Monoclinic ZrTi3SSe7 from first principles

ZrTi3SSe7 was built from ZrSn3SSe7 (Cm; itself made from SnSe2 by substitution) by replacing Sn by Ti.

VASP relaxed the cell in r2SCAN+rVV10, with PBE PAW potentials (S, Ti_sv, Se, Zr_sv), a 450 eV cutoff, Gaussian smearing of 0.1 eV. A copy was also relaxed with rev-vdW-DF2 (VASP).

Computing times, on virtual CPUs of a shared Intel Xeon server
Method | k-points | One run
r2SCAN+rVV10 (VASP) | 8×5×8 | 4.1 min on 16 CPUs
rev-vdW-DF2 (VASP) | 8×5×8 | 2.9 min on 12 CPUs
One run is the wall time to compute the 12-atom cell from scratch, at fixed geometry with those k-points, plus any analysis of its bands, orbitals and charges, which differs between methods.

The formation energy's elemental references include the S8 molecule. The density of states is a broadened average over interpolated bands, and can be 20% or more from the value at the Fermi level itself.

{"space_group": "Cm (No. 8)", "abc_angstrom": [25.083, 3.596, 6.225], "angles": [90, 104.2, 90], "sites": [["S", "2a", 0.3077, 0, 0.9586], ["Se", "2a", 0.6853, 0, 0.0083], ["Se", "2a", 0.5618, 0, 0.2297], ["Se", "2a", 0.1875, 0, 0.5297], ["Se", "2a", 0.0612, 0, 0.7273], ["Se", "2a", 0.4381, 0, 0.7744], ["Se", "2a", 0.9374, 0, 0.2711], ["Se", "2a", 0.8176, 0, 0.4968], ["Zr", "2a", 0.2524, 0, 0.2486], ["Ti", "2a", 0.0001, 0, 0.0013], ["Ti", "2a", 0.4993, 0, 0.5], ["Ti", "2a", 0.7517, 0, 0.7544]]}

Property | r2SCAN+rVV10 | rev-vdW-DF2
Formation energy (eV/atom) | −1.396 | −1.233
Volume per atom (Å³) | 22.68 | 22.07
Density of states within 0.4 eV of E_F (states/eV per atom) | 0.24 | 0.32

It has no band gap in r2SCAN+rVV10, and the states at the Fermi level are mainly Ti d and Se p.